TbCo9Si2 (I41/amd)

The starting structure is Materials Project mp-1191366.

Method
VASP relaxed the atoms and the lattice in PBE, with PBE PAW potentials (Si, Co, Tb_3), a 520 eV cutoff, Gaussian smearing of 0.1 eV and 5×5×5 k-points along the computed cell's own vectors. The spins are collinear and spin–orbit coupling is left out, so no moment has an orbital part. An atom's moment is the part within a sphere round it, so the atoms' moments needn't add up to the cell's. In a test, such moments on V to Ni lay typically 0.2 to 0.4 μB from measured ordered moments.

Computing times, on virtual CPUs of a shared server
Method | k-points | Work | Runs | Total CPU time
PBE (VASP) | 5×5×5 | 1 cell of 24 atoms, relaxed | 2 | 1.9 h
A total includes any relaxation, mostly from another method's geometry, and further runs for band edges, spin states, other properties or references, whose cells and meshes can differ.

The 4f electrons of Tb are frozen in the core, as in Tb³⁺, so no computed moment includes theirs. By Hund's rules the free ion has 9 μB, from spin and orbit together, and a crystal's field can lower that. The PBE formation energy is against the pure elements, each relaxed by the same method, and has no fitted corrections. In a test on known compounds, such values lay typically 0.05 eV per atom from measured enthalpies, and over 0.18 in one case of ten. It doesn't show whether the crystal is stable against other compounds.

Results
Property | Method and value
Net spin moment of the 24-atom cell, without the 4f electrons of Tb | PBE gives 18.57 μB
Formation energy | PBE gives −0.315 eV/atom
Volume | PBE gives 12.16 Å³ per atom

In PBE the state given has parallel spins, and no gap or one of under 0.1 eV. Its spins started with sizes of 2.5 μB on Co. The crystal was relaxed from a start with parallel spins. No other order was tried, so the true one is left open. The relaxation kept the symmetry of the atoms and their starting spins. Any distortions of under 0.02 Å were then averaged out.

Structure
The crystal is tetragonal, I41/amd (No. 141, origin choice 1), with a = 9.650 Å, c = 6.270 Å. These and the sites are of the conventional cell, and the computed one has 24 atoms.

Element | Site | Position | Spin moment in PBE, without the 4f electrons of Tb (μB)
Si | 8c | 0, 1/4, 0.1250 | −0.06
Co | 4a | 0, 0, 0 | 0.96
Co | 32i | 0.2059, 0.1235, 0.1911 | 1.11
Tb | 4b | 0, 0, 1/2 | −0.20